Relaxed structures from a DFT study of Mn on Ge's site in Ge (Fd-3m)

They can include metastable forms and reference structures, such as a clean host or a free molecule. Learned potentials proposed many of the starting structures, and made any amorphous part.

A periodic cell (Ge53Mn, charge +1, net moment 2 μB), relaxed in r2SCAN with forces of up to 0.14 eV/Å left:
54
Lattice="8.5147 -8.5147 0 8.5147 0 8.5147 0 -8.5147 8.5147" pbc="T T T"
Ge 7.727 -6.394 2.144
Ge 4.966 -3.546 2.148
Ge 2.198 -0.698 2.131
Ge 9.226 -10.626 3.53
Ge 3.539 -4.969 3.549
Ge 6.339 -7.815 3.562
Ge 7.801 -9.21 4.953
Ge 4.94 -6.374 4.99
Ge 10.645 -6.392 4.955
Ge 2.129 -3.545 4.971
Ge 7.799 -3.547 4.971
Ge 4.987 -0.719 4.982
Ge 9.247 -13.513 6.404
Ge 6.41 -10.657 6.361
Ge 12.06 -10.635 6.382
Ge 3.568 -7.836 6.382
Ge 9.224 -7.803 6.373
Ge 6.389 -4.973 6.384
Ge 7.817 -12.07 7.795
Ge 5.004 -9.235 7.791
Ge 10.634 -9.221 7.8
Ge 2.138 -6.458 7.846
Ge 7.815 -6.384 7.803
Ge 13.449 -6.374 7.792
Ge 4.965 -3.546 7.788
Ge 10.637 -3.542 7.798
Ge 7.795 -0.656 7.836
Ge 6.364 -13.472 9.193
Ge 12.081 -13.492 9.188
Ge 9.229 -10.651 9.216
Ge 3.573 -10.648 9.191
Ge 14.885 -10.635 9.194
Ge 6.406 -7.81 9.218
Ge 12.047 -7.797 9.217
Ge 9.224 -4.956 9.221
Mn 9.208 -16.319 9.308
Ge 10.652 -12.081 10.622
Ge 7.818 -9.227 10.643
Ge 13.46 -9.226 10.632
Ge 4.99 -6.377 10.63
Ge 10.633 -6.381 10.646
Ge 7.798 -3.525 10.627
Ge 9.228 -13.492 12.043
Ge 12.057 -10.656 12.047
Ge 12.105 -16.297 12.07
Ge 14.915 -13.469 12.051
Ge 6.396 -10.637 12.06
Ge 9.227 -7.806 12.065
Ge 13.483 -12.062 13.469
Ge 10.647 -9.23 13.479
Ge 7.81 -6.377 13.479
Ge 14.887 -16.284 14.895
Ge 12.047 -13.467 14.877
Ge 9.219 -10.618 14.914

A periodic cell (Ge53Mn, charge +1, net moment 4 μB), relaxed in r2SCAN with forces of up to 0.12 eV/Å left:
54
Lattice="8.5147 -8.5147 0 8.5147 0 8.5147 0 -8.5147 8.5147" pbc="T T T"
Ge 7.745 -6.341 2.123
Ge 2.18 -0.764 2.123
Ge 4.968 -3.547 2.151
Ge 9.233 -10.651 3.526
Ge 6.369 -7.792 3.529
Ge 3.541 -4.97 3.543
Ge 7.808 -9.216 4.939
Ge 10.642 -6.392 4.941
Ge 4.955 -6.383 4.986
Ge 2.13 -3.557 4.987
Ge 7.801 -3.538 4.986
Ge 4.978 -0.713 4.985
Ge 6.395 -10.635 6.349
Ge 9.247 -13.494 6.403
Ge 12.062 -10.641 6.377
Ge 3.537 -7.779 6.403
Ge 9.225 -7.804 6.358
Ge 6.387 -4.968 6.377
Ge 7.811 -12.048 7.788
Ge 4.984 -9.218 7.787
Ge 10.638 -9.218 7.801
Ge 7.814 -6.389 7.8
Ge 13.465 -6.384 7.788
Ge 4.963 -3.551 7.804
Ge 10.646 -3.561 7.79
Ge 2.113 -6.407 7.891
Ge 7.802 -0.708 7.884
Ge 6.36 -13.453 9.174
Ge 12.073 -13.471 9.189
Ge 3.58 -10.667 9.174
Ge 14.881 -10.663 9.195
Ge 9.225 -10.639 9.213
Ge 6.392 -7.804 9.211
Ge 12.06 -7.802 9.212
Ge 9.227 -4.967 9.212
Mn 9.214 -16.33 9.313
Ge 10.654 -12.056 10.635
Ge 7.814 -9.217 10.646
Ge 13.476 -9.228 10.637
Ge 4.977 -6.376 10.634
Ge 10.639 -6.389 10.647
Ge 7.801 -3.551 10.638
Ge 12.078 -16.322 12.036
Ge 9.225 -13.474 12.035
Ge 14.908 -13.485 12.057
Ge 6.396 -10.635 12.055
Ge 12.058 -10.636 12.056
Ge 9.226 -7.803 12.069
Ge 13.483 -12.06 13.47
Ge 10.649 -9.216 13.502
Ge 7.812 -6.382 13.502
Ge 14.915 -16.326 14.913
Ge 12.057 -13.485 14.862
Ge 9.221 -10.627 14.914

A periodic cell (Ge53Mn, charge -3), relaxed in r2SCAN with forces of up to 0.12 eV/Å left:
54
Lattice="8.5147 -8.5147 0 8.5147 0 8.5147 0 -8.5147 8.5147" pbc="T T T"
Ge 8.024 -6.639 1.874
Ge 1.875 -0.488 1.873
Ge 4.962 -3.553 2.054
Ge 9.275 -10.578 3.467
Ge 6.452 -7.754 3.466
Ge 3.562 -4.952 3.54
Ge 7.793 -9.237 4.91
Ge 4.987 -6.399 4.921
Ge 10.639 -6.389 4.913
Ge 7.821 -3.562 4.935
Ge 2.108 -3.538 4.927
Ge 4.941 -0.701 4.929
Ge 9.291 -13.486 6.427
Ge 12.058 -10.656 6.37
Ge 6.398 -10.637 6.381
Ge 9.216 -7.813 6.361
Ge 3.563 -7.739 6.418
Ge 6.378 -4.967 6.37
Ge 7.798 -12.082 7.79
Ge 4.954 -9.236 7.788
Ge 10.634 -9.234 7.795
Ge 7.798 -6.394 7.795
Ge 13.477 -6.388 7.785
Ge 4.958 -3.558 7.79
Ge 10.636 -3.543 7.788
Ge 2.17 -6.371 7.967
Ge 7.775 -0.71 8.032
Mn 9.232 -16.309 8.924
Ge 6.436 -13.554 9.24
Ge 12.111 -13.434 9.241
Ge 9.218 -10.657 9.233
Ge 14.837 -10.706 9.237
Ge 3.478 -10.59 9.241
Ge 6.374 -7.811 9.232
Ge 12.062 -7.815 9.23
Ge 9.216 -4.968 9.231
Ge 10.639 -12.075 10.667
Ge 7.803 -9.226 10.655
Ge 13.476 -9.24 10.665
Ge 4.955 -6.391 10.667
Ge 10.633 -6.398 10.653
Ge 7.79 -3.553 10.665
Ge 11.975 -16.386 11.982
Ge 9.158 -13.567 11.983
Ge 14.913 -13.511 12.105
Ge 6.36 -10.67 12.059
Ge 12.034 -10.63 12.105
Ge 9.219 -7.811 12.112
Ge 13.474 -12.071 13.491
Ge 10.631 -9.222 13.56
Ge 7.803 -6.403 13.559
Ge 12.034 -13.502 14.894
Ge 14.887 -16.398 14.953
Ge 9.144 -10.634 14.963

A periodic cell (Ge53Mn, charge -3, net moment 4 μB), relaxed in r2SCAN with forces of up to 0.24 eV/Å left:
54
Lattice="8.5147 -8.5147 0 8.5147 0 8.5147 0 -8.5147 8.5147" pbc="T T T"
Ge 7.825 -6.392 2.091
Ge 4.965 -3.549 2.1
Ge 2.116 -0.684 2.089
Ge 9.275 -10.619 3.544
Ge 6.413 -7.762 3.544
Ge 3.558 -4.967 3.565
Ge 7.814 -9.218 4.946
Ge 10.646 -6.384 4.947
Ge 2.112 -3.553 4.947
Ge 7.82 -3.555 4.947
Ge 4.968 -6.415 4.95
Ge 4.965 -0.689 4.954
Ge 9.272 -13.486 6.388
Ge 12.069 -10.66 6.389
Ge 6.397 -10.639 6.391
Ge 3.546 -7.764 6.392
Ge 9.222 -7.797 6.407
Ge 6.368 -4.959 6.384
Ge 7.817 -12.076 7.788
Ge 4.959 -9.217 7.791
Ge 10.65 -9.228 7.802
Ge 2.094 -6.419 7.806
Ge 7.793 -6.372 7.805
Ge 13.506 -6.391 7.792
Ge 4.965 -3.55 7.825
Ge 10.647 -3.533 7.793
Ge 7.848 -0.68 7.79
Mn 9.216 -16.319 9.249
Ge 12.039 -13.502 9.173
Ge 9.229 -10.658 9.24
Ge 14.923 -10.617 9.163
Ge 6.372 -7.8 9.245
Ge 12.076 -7.804 9.235
Ge 9.22 -4.948 9.237
Ge 6.387 -13.476 9.254
Ge 3.551 -10.642 9.255
Ge 10.647 -12.097 10.64
Ge 7.799 -9.232 10.644
Ge 13.522 -9.22 10.636
Ge 4.925 -6.383 10.64
Ge 10.645 -6.382 10.643
Ge 7.805 -3.503 10.638
Ge 14.899 -13.477 12.046
Ge 12.059 -10.632 12.044
Ge 12.039 -16.364 12.071
Ge 9.186 -13.5 12.07
Ge 6.372 -10.657 12.085
Ge 9.218 -7.804 12.076
Ge 13.478 -12.055 13.473
Ge 10.646 -9.225 13.495
Ge 7.798 -6.371 13.492
Ge 14.909 -16.364 14.902
Ge 12.063 -13.49 14.911
Ge 9.185 -10.654 14.895

A periodic cell (Ge53Mn, charge -2, net moment 3 μB), relaxed in r2SCAN with forces of up to 0.13 eV/Å left:
54
Lattice="8.5147 -8.5147 0 8.5147 0 8.5147 0 -8.5147 8.5147" pbc="T T T"
Ge 4.967 -3.548 2.04
Ge 7.984 -6.566 2.187
Ge 1.96 -0.517 2.19
Ge 3.57 -4.946 3.527
Ge 9.232 -10.619 3.568
Ge 6.405 -7.803 3.571
Ge 4.965 -6.384 4.939
Ge 2.13 -3.554 4.941
Ge 7.801 -3.548 4.938
Ge 4.962 -0.716 4.935
Ge 7.782 -9.249 5.001
Ge 10.672 -6.355 5.009
Ge 9.26 -13.479 6.373
Ge 6.371 -10.662 6.431
Ge 12.067 -10.652 6.378
Ge 3.558 -7.773 6.365
Ge 9.225 -7.803 6.398
Ge 6.379 -4.961 6.378
Ge 7.804 -12.109 7.81
Ge 4.926 -9.226 7.806
Ge 10.648 -9.232 7.805
Ge 2.093 -6.438 7.796
Ge 7.799 -6.378 7.806
Ge 13.523 -6.386 7.803
Ge 4.967 -3.548 7.814
Ge 10.642 -3.498 7.809
Ge 7.834 -0.662 7.775
Mn 9.216 -16.33 9.173
Ge 12.043 -13.503 9.162
Ge 9.222 -10.662 9.226
Ge 14.924 -10.616 9.158
Ge 6.369 -7.806 9.225
Ge 12.079 -7.804 9.223
Ge 9.227 -4.946 9.224
Ge 6.479 -13.583 9.293
Ge 3.452 -10.544 9.295
Ge 10.649 -12.094 10.63
Ge 7.8 -9.229 10.635
Ge 13.516 -9.225 10.628
Ge 4.941 -6.377 10.631
Ge 10.649 -6.381 10.633
Ge 7.806 -3.507 10.627
Ge 14.904 -13.47 12.04
Ge 6.363 -10.666 12.039
Ge 12.069 -10.644 12.039
Ge 12.049 -16.308 12.088
Ge 9.23 -13.502 12.084
Ge 9.226 -7.804 12.06
Ge 13.484 -12.059 13.473
Ge 10.652 -9.229 13.472
Ge 7.801 -6.376 13.473
Ge 14.885 -16.349 14.867
Ge 12.085 -13.453 14.95
Ge 9.191 -10.648 14.876

A periodic cell (Ge53Mn, charge -2, net moment 5 μB), relaxed in r2SCAN with forces of up to 0.12 eV/Å left:
54
Lattice="8.5147 -8.5147 0 8.5147 0 8.5147 0 -8.5147 8.5147" pbc="T T T"
Ge 7.793 -6.355 2.113
Ge 4.967 -3.549 2.129
Ge 2.155 -0.727 2.114
Ge 6.386 -7.752 3.547
Ge 9.275 -10.649 3.55
Ge 3.547 -4.968 3.568
Ge 7.816 -9.214 4.917
Ge 10.641 -6.389 4.926
Ge 4.943 -6.408 4.986
Ge 2.11 -3.573 4.987
Ge 7.818 -3.529 4.983
Ge 4.985 -0.694 4.982
Ge 9.242 -13.502 6.409
Ge 12.07 -10.653 6.388
Ge 6.398 -10.629 6.358
Ge 3.523 -7.783 6.41
Ge 9.226 -7.803 6.372
Ge 6.374 -4.959 6.388
Ge 7.795 -12.067 7.785
Ge 4.957 -9.234 7.785
Ge 10.645 -9.223 7.795
Ge 2.032 -6.477 7.848
Ge 7.805 -6.385 7.794
Ge 13.496 -6.374 7.786
Ge 4.962 -3.551 7.827
Ge 10.656 -3.538 7.786
Ge 7.886 -0.633 7.817
Ge 6.376 -13.464 9.248
Ge 12.026 -13.515 9.165
Ge 3.563 -10.656 9.249
Ge 9.221 -10.65 9.221
Ge 14.935 -10.61 9.158
Ge 6.376 -7.809 9.221
Ge 12.075 -7.797 9.219
Ge 9.23 -4.955 9.22
Mn 9.205 -16.34 9.367
Ge 10.641 -12.087 10.626
Ge 7.805 -9.223 10.637
Ge 13.519 -9.214 10.62
Ge 4.938 -6.389 10.624
Ge 10.646 -6.384 10.636
Ge 7.813 -3.514 10.622
Ge 14.903 -13.477 12.025
Ge 12.07 -10.637 12.025
Ge 12.07 -16.362 12.066
Ge 9.185 -13.471 12.069
Ge 6.387 -10.641 12.078
Ge 9.226 -7.803 12.073
Ge 13.486 -12.058 13.447
Ge 10.659 -9.235 13.473
Ge 7.793 -6.371 13.473
Ge 14.918 -16.339 14.913
Ge 12.062 -13.484 14.877
Ge 9.208 -10.629 14.912

A periodic cell (Ge53Mn, net moment 3 μB), relaxed in r2SCAN with forces of up to 0.12 eV/Å left:
54
Lattice="8.5147 -8.5147 0 8.5147 0 8.5147 0 -8.5147 8.5147" pbc="T T T"
Ge 7.766 -6.362 2.124
Ge 4.967 -3.547 2.143
Ge 2.157 -0.743 2.121
Ge 9.228 -10.652 3.535
Ge 6.369 -7.798 3.538
Ge 3.543 -4.97 3.549
Ge 7.809 -9.218 4.937
Ge 10.642 -6.389 4.941
Ge 4.956 -6.385 4.974
Ge 2.129 -3.559 4.975
Ge 7.802 -3.537 4.975
Ge 4.976 -0.712 4.974
Ge 9.244 -13.49 6.407
Ge 6.394 -10.636 6.362
Ge 12.061 -10.642 6.381
Ge 3.54 -7.781 6.405
Ge 9.225 -7.804 6.37
Ge 6.388 -4.969 6.381
Ge 7.814 -12.048 7.788
Ge 4.983 -9.215 7.785
Ge 10.641 -9.22 7.791
Ge 7.81 -6.388 7.792
Ge 13.467 -6.387 7.79
Ge 4.965 -3.55 7.79
Ge 10.643 -3.561 7.79
Ge 2.11 -6.41 7.879
Ge 7.805 -0.703 7.876
Ge 6.372 -13.462 9.185
Ge 12.074 -13.47 9.19
Ge 3.569 -10.656 9.184
Ge 14.881 -10.662 9.199
Ge 9.228 -10.636 9.225
Ge 6.394 -7.803 9.225
Ge 12.057 -7.805 9.223
Ge 9.225 -4.97 9.223
Mn 9.214 -16.328 9.295
Ge 10.657 -12.057 10.624
Ge 7.814 -9.217 10.64
Ge 13.477 -9.232 10.628
Ge 4.973 -6.373 10.624
Ge 10.638 -6.39 10.639
Ge 7.799 -3.55 10.628
Ge 12.076 -16.317 12.044
Ge 9.231 -13.473 12.043
Ge 14.907 -13.484 12.061
Ge 6.394 -10.637 12.062
Ge 12.06 -10.638 12.062
Ge 9.226 -7.803 12.078
Ge 13.485 -12.06 13.465
Ge 10.65 -9.217 13.494
Ge 7.81 -6.381 13.494
Ge 14.91 -16.323 14.916
Ge 12.061 -13.483 14.874
Ge 9.225 -10.63 14.918

A periodic cell (Ge127Mn, charge -1, net moment 4 μB), relaxed in r2SCAN:
128
Lattice="11.353 -11.353 0 11.353 0 11.353 0 -11.353 11.353" pbc="T T T"
Ge 7.818 -6.397 2.125
Ge 4.956 -3.535 2.125
Ge 10.666 -9.248 2.177
Ge 2.111 -0.678 2.179
Ge 6.387 -7.808 3.545
Ge 3.544 -4.966 3.545
Ge 12.076 -13.486 3.56
Ge 9.215 -10.63 3.563
Ge 10.639 -12.066 4.965
Ge 7.791 -9.23 4.976
Ge 13.489 -9.218 4.967
Ge 4.966 -6.387 4.961
Ge 10.648 -6.373 4.975
Ge 2.124 -3.56 4.975
Ge 7.805 -3.548 4.96
Ge 4.983 -0.705 4.977
Ge 12.064 -16.321 6.389
Ge 9.225 -13.48 6.391
Ge 14.903 -13.484 6.382
Ge 6.384 -10.641 6.389
Ge 12.064 -10.642 6.38
Ge 3.548 -7.805 6.383
Ge 9.221 -7.803 6.382
Ge 6.385 -4.967 6.385
Ge 10.642 -14.906 7.805
Ge 7.8 -12.064 7.804
Ge 13.483 -12.062 7.799
Ge 4.967 -9.231 7.795
Ge 10.644 -9.223 7.799
Ge 16.327 -9.219 7.804
Ge 2.122 -6.388 7.796
Ge 7.805 -6.388 7.806
Ge 13.486 -6.378 7.804
Ge 4.964 -3.548 7.808
Ge 10.649 -3.547 7.794
Ge 7.802 -0.706 7.791
Ge 12.098 -19.166 9.222
Ge 9.227 -16.328 9.229
Ge 14.9 -16.329 9.223
Ge 6.379 -13.479 9.229
Ge 12.065 -13.483 9.222
Ge 17.744 -13.483 9.221
Ge 3.544 -10.608 9.219
Ge 9.222 -10.641 9.222
Ge 14.905 -10.643 9.222
Ge 6.379 -7.805 9.222
Ge 12.062 -7.801 9.222
Ge 9.223 -4.961 9.221
Ge 10.656 -17.759 10.635
Ge 7.805 -14.902 10.641
Ge 13.481 -14.905 10.64
Ge 4.949 -12.05 10.634
Ge 10.645 -12.06 10.637
Ge 16.325 -12.061 10.64
Ge 7.801 -9.225 10.64
Ge 13.484 -9.222 10.637
Ge 19.176 -9.235 10.633
Ge 10.644 -6.381 10.639
Ge 16.323 -6.381 10.64
Ge 7.799 -3.554 10.648
Ge 13.47 -3.526 10.636
Ge 2.099 -9.26 10.662
Ge 4.97 -6.383 10.651
Ge 10.662 -0.68 10.65
Ge 14.893 -19.168 12.014
Ge 17.738 -16.321 12.05
Ge 20.582 -13.475 12.013
Mn 12.053 -22.007 12.088
Ge 9.258 -19.193 12.07
Ge 6.387 -16.319 12.063
Ge 12.067 -16.333 12.062
Ge 9.225 -13.48 12.063
Ge 14.904 -13.485 12.06
Ge 3.514 -13.445 12.071
Ge 6.372 -10.639 12.062
Ge 12.064 -10.641 12.063
Ge 17.752 -10.647 12.062
Ge 9.221 -7.801 12.06
Ge 14.903 -7.802 12.062
Ge 12.059 -4.954 12.061
Ge 13.489 -17.761 13.47
Ge 10.65 -14.903 13.47
Ge 16.325 -14.904 13.476
Ge 7.802 -12.056 13.471
Ge 13.485 -12.063 13.477
Ge 19.181 -12.067 13.469
Ge 4.947 -9.217 13.471
Ge 10.642 -9.221 13.477
Ge 16.324 -9.228 13.471
Ge 7.802 -6.38 13.477
Ge 13.477 -6.381 13.471
Ge 10.639 -3.523 13.468
Ge 14.914 -22.007 14.919
Ge 12.053 -19.151 14.914
Ge 17.735 -19.162 14.891
Ge 9.229 -16.32 14.897
Ge 14.896 -16.325 14.89
Ge 20.584 -16.31 14.89
Ge 6.386 -13.478 14.897
Ge 12.062 -13.483 14.9
Ge 17.747 -13.476 14.89
Ge 9.223 -10.644 14.9
Ge 14.903 -10.642 14.901
Ge 12.064 -7.803 14.901
Ge 16.32 -17.738 16.31
Ge 13.483 -14.904 16.315
Ge 19.163 -14.896 16.312
Ge 10.648 -12.058 16.318
Ge 16.325 -12.063 16.314
Ge 7.802 -9.223 16.315
Ge 13.477 -9.228 16.319
Ge 10.643 -6.38 16.314
Ge 17.74 -21.997 17.741
Ge 14.904 -19.154 17.743
Ge 20.581 -19.16 17.736
Ge 12.062 -16.319 17.741
Ge 17.741 -16.318 17.731
Ge 9.223 -13.483 17.733
Ge 14.898 -13.478 17.736
Ge 12.062 -10.644 17.752
Ge 19.159 -17.738 19.151
Ge 16.321 -14.899 19.151
Ge 13.484 -12.064 19.17
Ge 10.641 -9.222 19.17
Ge 20.575 -22.031 20.566
Ge 17.747 -19.158 20.581
Ge 14.899 -16.309 20.582
Ge 12.027 -13.476 20.572

A periodic cell (Ge127Mn, charge -2, net moment 5 μB), relaxed in r2SCAN with forces of up to 0.10 eV/Å left:
128
Lattice="11.353 -11.353 0 11.353 0 11.353 0 -11.353 11.353" pbc="T T T"
Ge 10.641 -9.214 2.11
Ge 7.795 -6.374 2.122
Ge 4.979 -3.56 2.122
Ge 2.138 -0.714 2.11
Ge 12.111 -13.481 3.547
Ge 9.228 -10.595 3.546
Ge 6.387 -7.803 3.555
Ge 3.551 -4.968 3.556
Ge 10.652 -12.055 4.931
Ge 13.477 -9.229 4.933
Ge 7.793 -9.235 4.975
Ge 4.963 -6.393 4.971
Ge 10.653 -6.372 4.976
Ge 2.118 -3.561 4.976
Ge 7.809 -3.543 4.971
Ge 4.98 -0.7 4.975
Ge 12.071 -16.325 6.393
Ge 9.236 -13.47 6.368
Ge 14.906 -13.488 6.385
Ge 6.382 -10.634 6.393
Ge 12.063 -10.643 6.373
Ge 3.545 -7.808 6.398
Ge 9.219 -7.8 6.384
Ge 6.385 -4.968 6.396
Ge 10.641 -14.901 7.792
Ge 7.805 -12.065 7.792
Ge 13.482 -12.061 7.794
Ge 4.961 -9.241 7.807
Ge 10.645 -9.224 7.794
Ge 16.323 -9.219 7.793
Ge 2.113 -6.391 7.806
Ge 7.806 -6.39 7.815
Ge 13.487 -6.384 7.793
Ge 4.964 -3.548 7.815
Ge 10.657 -3.547 7.802
Ge 7.808 -0.696 7.802
Ge 12.095 -19.169 9.236
Ge 9.231 -16.323 9.225
Ge 14.899 -16.332 9.229
Ge 6.383 -13.475 9.225
Ge 12.064 -13.484 9.219
Ge 17.75 -13.483 9.227
Ge 3.534 -10.611 9.237
Ge 9.221 -10.642 9.22
Ge 14.905 -10.644 9.219
Ge 6.373 -7.806 9.229
Ge 12.062 -7.802 9.219
Ge 9.224 -4.958 9.227
Ge 10.64 -17.76 10.638
Ge 7.802 -14.904 10.634
Ge 13.477 -14.906 10.642
Ge 4.945 -12.066 10.638
Ge 10.643 -12.063 10.636
Ge 16.328 -12.057 10.64
Ge 7.797 -9.229 10.641
Ge 13.484 -9.222 10.636
Ge 19.18 -9.221 10.638
Ge 10.649 -6.38 10.641
Ge 16.325 -6.381 10.633
Ge 13.485 -3.527 10.639
Ge 2.077 -9.274 10.669
Ge 4.962 -6.391 10.661
Ge 7.806 -3.548 10.658
Ge 10.684 -0.671 10.651
Ge 14.878 -19.181 12.019
Ge 17.738 -16.321 12.049
Ge 20.597 -13.463 12.015
Mn 12.05 -22.01 12.129
Ge 9.214 -19.147 12.099
Ge 6.387 -16.32 12.068
Ge 12.061 -16.336 12.063
Ge 3.559 -13.493 12.099
Ge 9.221 -13.484 12.062
Ge 14.905 -13.484 12.058
Ge 6.369 -10.646 12.063
Ge 12.063 -10.643 12.062
Ge 17.756 -10.642 12.062
Ge 9.221 -7.802 12.058
Ge 14.905 -7.801 12.062
Ge 12.065 -4.951 12.062
Ge 13.478 -17.769 13.474
Ge 10.644 -14.907 13.473
Ge 16.327 -14.903 13.476
Ge 7.799 -12.061 13.474
Ge 13.485 -12.064 13.478
Ge 19.193 -12.055 13.471
Ge 4.936 -9.23 13.474
Ge 10.642 -9.221 13.477
Ge 16.327 -9.225 13.474
Ge 7.802 -6.381 13.476
Ge 13.482 -6.38 13.474
Ge 10.651 -3.516 13.472
Ge 14.901 -22.042 14.903
Ge 12.018 -19.156 14.903
Ge 17.729 -19.167 14.884
Ge 9.221 -16.319 14.908
Ge 14.893 -16.328 14.884
Ge 20.589 -16.308 14.884
Ge 6.386 -13.485 14.908
Ge 12.06 -13.484 14.901
Ge 17.752 -13.469 14.884
Ge 9.222 -10.646 14.902
Ge 14.904 -10.64 14.902
Ge 12.066 -7.802 14.902
Ge 16.319 -17.74 16.306
Ge 13.483 -14.907 16.314
Ge 19.163 -14.896 16.305
Ge 10.648 -12.058 16.322
Ge 16.329 -12.062 16.314
Ge 7.798 -9.223 16.314
Ge 13.479 -9.228 16.323
Ge 10.643 -6.378 16.314
Ge 17.742 -22.004 17.744
Ge 14.893 -19.167 17.722
Ge 20.582 -19.163 17.734
Ge 12.056 -16.317 17.744
Ge 17.741 -16.318 17.727
Ge 9.227 -13.48 17.748
Ge 14.897 -13.476 17.735
Ge 12.063 -10.643 17.757
Ge 19.16 -17.738 19.147
Ge 16.322 -14.899 19.147
Ge 13.487 -12.067 19.172
Ge 10.639 -9.219 19.173
Ge 20.584 -22.028 20.583
Ge 17.746 -19.162 20.578
Ge 14.897 -16.314 20.578
Ge 12.032 -13.477 20.582

A periodic cell (Ge127Mn, net moment 3 μB), relaxed in r2SCAN:
128
Lattice="11.353 -11.353 0 11.353 0 11.353 0 -11.353 11.353" pbc="T T T"
Ge 10.622 -9.222 2.119
Ge 7.803 -6.382 2.133
Ge 4.971 -3.549 2.132
Ge 2.136 -0.726 2.119
Ge 12.066 -13.482 3.537
Ge 9.219 -10.639 3.539
Ge 6.383 -7.806 3.545
Ge 3.546 -4.968 3.544
Ge 10.645 -12.059 4.955
Ge 7.798 -9.225 4.967
Ge 13.48 -9.228 4.956
Ge 4.964 -6.387 4.965
Ge 10.644 -6.382 4.961
Ge 2.128 -3.555 4.966
Ge 7.813 -3.541 4.968
Ge 4.973 -0.709 4.962
Ge 12.063 -16.321 6.389
Ge 9.226 -13.478 6.377
Ge 14.902 -13.481 6.376
Ge 6.385 -10.64 6.388
Ge 12.063 -10.643 6.381
Ge 3.55 -7.802 6.394
Ge 9.225 -7.804 6.376
Ge 6.389 -4.965 6.378
Ge 10.644 -14.897 7.797
Ge 7.808 -12.061 7.797
Ge 13.484 -12.063 7.795
Ge 4.969 -9.224 7.807
Ge 10.643 -9.222 7.795
Ge 16.319 -9.221 7.795
Ge 2.129 -6.386 7.81
Ge 7.806 -6.385 7.798
Ge 13.485 -6.386 7.796
Ge 4.968 -3.548 7.797
Ge 10.644 -3.542 7.813
Ge 7.808 -0.709 7.811
Ge 12.094 -19.167 9.248
Ge 9.229 -16.316 9.222
Ge 14.905 -16.318 9.223
Ge 6.391 -13.477 9.222
Ge 12.065 -13.479 9.219
Ge 17.738 -13.485 9.223
Ge 3.544 -10.612 9.243
Ge 9.227 -10.641 9.219
Ge 14.901 -10.643 9.216
Ge 6.387 -7.801 9.222
Ge 12.063 -7.805 9.216
Ge 9.223 -4.968 9.223
Ge 10.653 -17.739 10.637
Ge 7.811 -14.897 10.642
Ge 13.483 -14.899 10.636
Ge 4.97 -12.053 10.635
Ge 10.647 -12.059 10.637
Ge 16.321 -12.059 10.635
Ge 7.807 -9.223 10.635
Ge 13.483 -9.224 10.633
Ge 19.153 -9.227 10.636
Ge 4.988 -6.366 10.641
Ge 10.648 -6.385 10.636
Ge 16.319 -6.387 10.64
Ge 7.782 -3.571 10.64
Ge 13.48 -3.552 10.636
Ge 2.143 -9.218 10.709
Ge 10.616 -0.73 10.71
Ge 9.219 -19.154 12.048
Ge 14.932 -19.129 12.037
Ge 3.554 -13.484 12.047
Ge 20.541 -13.518 12.046
Mn 12.058 -22 12.068
Ge 6.387 -16.319 12.051
Ge 12.067 -16.319 12.063
Ge 17.737 -16.321 12.064
Ge 9.23 -13.477 12.063
Ge 14.902 -13.479 12.058
Ge 6.388 -10.638 12.064
Ge 12.066 -10.64 12.062
Ge 17.739 -10.646 12.065
Ge 9.227 -7.804 12.058
Ge 14.898 -7.808 12.061
Ge 12.061 -4.966 12.064
Ge 13.494 -17.74 13.471
Ge 10.649 -14.897 13.476
Ge 16.319 -14.898 13.477
Ge 7.81 -12.057 13.477
Ge 13.485 -12.06 13.479
Ge 19.155 -12.073 13.477
Ge 4.969 -9.212 13.473
Ge 10.647 -9.221 13.479
Ge 16.318 -9.225 13.476
Ge 7.808 -6.386 13.477
Ge 13.48 -6.388 13.476
Ge 10.635 -3.549 13.476
Ge 14.899 -21.998 14.883
Ge 12.064 -19.166 14.88
Ge 17.745 -19.158 14.902
Ge 9.227 -16.315 14.897
Ge 14.9 -16.316 14.9
Ge 20.58 -16.325 14.903
Ge 6.392 -13.48 14.897
Ge 12.064 -13.478 14.903
Ge 17.732 -13.479 14.904
Ge 9.229 -10.642 14.903
Ge 14.9 -10.64 14.906
Ge 12.066 -7.806 14.906
Ge 16.323 -17.736 16.313
Ge 13.482 -14.896 16.322
Ge 19.159 -14.899 16.312
Ge 10.65 -12.057 16.323
Ge 16.315 -12.06 16.326
Ge 7.811 -9.225 16.323
Ge 13.482 -9.225 16.327
Ge 10.645 -6.39 16.325
Ge 17.741 -21.995 17.74
Ge 14.9 -19.158 17.728
Ge 12.064 -16.318 17.74
Ge 17.743 -16.318 17.736
Ge 9.23 -13.476 17.746
Ge 20.583 -19.164 17.752
Ge 14.895 -13.476 17.752
Ge 12.064 -10.641 17.754
Ge 19.161 -17.736 19.156
Ge 16.325 -14.898 19.155
Ge 13.482 -12.052 19.183
Ge 10.653 -9.225 19.184
Ge 20.588 -22.013 20.6
Ge 17.737 -19.157 20.57
Ge 14.904 -16.321 20.57
Ge 12.049 -13.466 20.603
